Magnetic moments of HoCo5Si (P63/mmc)

The starting structure is that of PrNi5Sn (P63/mmc), with Pr replaced by Ho, Ni replaced by Co, and Sn replaced by Si.

VASP relaxed the atoms and the lattice in PBE, with PBE PAW potentials (Si, Co, Ho_3), a 520 eV cutoff, Gaussian smearing of 0.1 eV and 7×7×2 k-points along the computed cell's own vectors. The spins are collinear and spin–orbit coupling is left out, so no moment has an orbital part. An atom's moment is the part within a sphere round it, so the atoms' moments needn't add up to the cell's. In a test, such moments on V to Ni lay typically 0.2 to 0.4 μB from measured ordered moments.

Computing times, on virtual CPUs of a shared server
Method | k-points | Work | Runs | Total CPU time
PBE (VASP) | 7×7×2 | 1 cell of 28 atoms, relaxed | 2 | 3.9 h
A total includes any relaxation, mostly from another method's geometry, and further runs for band edges, spin states, other properties or references, whose cells and meshes can differ.

The 4f electrons of Ho are frozen in the core, as in Ho³⁺, so no computed moment includes theirs. By Hund's rules the free ion has 10 μB, from spin and orbit together, and a crystal's field can lower that. The PBE formation energy is against the pure elements, each relaxed by the same method, and has no fitted corrections. In a test on known compounds, such values lay typically 0.05 eV per atom from measured enthalpies, and over 0.18 in one case of ten. It doesn't show whether the crystal is stable against other compounds.

Property | Method and value
Net spin moment of the 28-atom cell, without the 4f electrons of Ho | PBE gives 20.42 μB
Formation energy | PBE gives −0.223 eV/atom
Volume | PBE gives 12.95 Å³ per atom

In PBE the state given has parallel spins, and no gap or one of under 0.1 eV. Its spins started with sizes of 2.5 μB on Co. The crystal was relaxed from a start with parallel spins. No other order was tried, so the true one is left open. The relaxation kept the symmetry of the atoms and their starting spins. Any distortions of under 0.02 Å were then averaged out.

The crystal is hexagonal, P63/mmc (No. 194), with a = 4.716 Å, c = 18.833 Å. These and the sites are of the conventional cell, and the computed one has 28 atoms.

Element | Site | Position | Spin moment in PBE, without the 4f electrons of Ho (μB)
Si | 4f | 1/3, 2/3, 0.0869 | −0.03
Co | 12k | 0.3319, 0.1659, 0.1414 | 1.18
Co | 4f | 2/3, 1/3, 0.0351 | 0.46
Co | 2d | 2/3, 1/3, 1/4 | 1.49
Co | 2b | 0, 0, 1/4 | 1.35
Ho | 2c | 1/3, 2/3, 1/4 | −0.20
Ho | 2a | 0, 0, 0 | −0.19